Relaxed structures: AlTaO4

The crystal structure of AlTaO4 was changed from P-4m2 to P2/c or C2/c. The composition was held, and the atoms and the lattice relaxed within each structure's symmetry.

AlTaO4 (P2/c), relaxed in PBE (VASP):
{"group": "P2/c", "cell": {"a": 4.562, "b": 5.516, "c": 4.93, "beta": 91.16}, "sites": [["Al", "2e", 0, 0.1532, 0.25], ["O", "4g", 0.2228, 0.1117, 0.9262], ["O", "4g", 0.267, 0.3801, 0.4125], ["Ta", "2f", 0.5, 0.3186, 0.75]]}

AlTaO4 (I41/a), relaxed in PBE (VASP):
{"group": "I4_1/a", "origin": 2, "cell": {"a": 4.804, "c": 10.229}, "sites": [["Al", "4b", 0, 0.25, 0.625], ["O", "16f", 0.1856, 0.4725, 0.2958], ["Ta", "4a", 0, 0.25, 0.125]]}
